Na2YBiTe4 (P2/m)

The starting structure is a calculated one from the Alexandria database (agm004816863).

We optimised the atoms and lattice with plane-wave r2SCAN in our DFT code, keeping the symmetry. We then ran G0W0@r2SCAN (VASP) on the result. For comparison we relaxed it with PBEsol (our DFT code).

Computing times, on virtual CPUs of a shared AMD EPYC server
Method | k-points | One run
r2SCAN (our DFT code) | 4×6×3 | 67 s on 1 CPU
PBEsol (our DFT code) | 4×6×3 | 45 s on 1 CPU
mBJ (VASP) | 4×6×3 | not given
mTASK (VASP) | 4×6×3 | not given
HSE06 (VASP) | 2×3×2 | not given
DSH (our DFT code) | 2×3×2 | 72 s on 1 CPU
G0W0@r2SCAN (VASP) | 2×4×2 | not given
evGW@r2SCAN (VASP) | 2×2×2 | not given
One run is the wall time to compute the 8-atom cell from scratch, at fixed geometry with those k-points, plus any analysis of its bands, orbitals and charges, which differs between methods. One run of DSH (our DFT code) leaves out the run for its permittivity.

The G0W0@r2SCAN gap is rough, as its basis and k-mesh aren't fully converged. Spin-orbit coupling is left out of the properties listed below, though the crystal holds Bi and Te.

Property | r2SCAN | G0W0@r2SCAN | PBEsol
Band gap (eV) | 1.72 | 2.14 | 1.37
Formation energy (eV/atom) | −1.117 | n/a | −0.916
Volume per atom (Å³) | 32.46 | n/a | 31.42
Mean static permittivity | 24.5 | n/a | 23.4
Bulk modulus (GPa) | n/a | n/a | 31

In r2SCAN the gap is indirect; the valence edge is mainly Te p. evGW@r2SCAN tends to overestimate gaps. The self-consistent evGW@r2SCAN in the program VASP gives a band gap of 2.23 eV.

At 0 K, r2SCAN finds no imaginary vibration at the zone centre.

The crystal is monoclinic (P2/m). Its primitive cell in JSON:
{"lattice_angstrom": [[0.0, -2.4957, 7.3358], [4.4547, 0.0, 0.0], [0.0, 7.9498, -0.011]], "species": ["Na", "Na", "Y", "Te", "Te", "Te", "Te", "Bi"], "fractional": [[0.0, 0.0, 0.0], [0.5, 0.5, 0.0], [0.0, 0.5, 0.5], [0.2412, 0.0, 0.7334], [0.7588, 0.0, 0.2666], [0.2503, 0.5, 0.2634], [0.7497, 0.5, 0.7366], [0.5, 0.0, 0.5]]}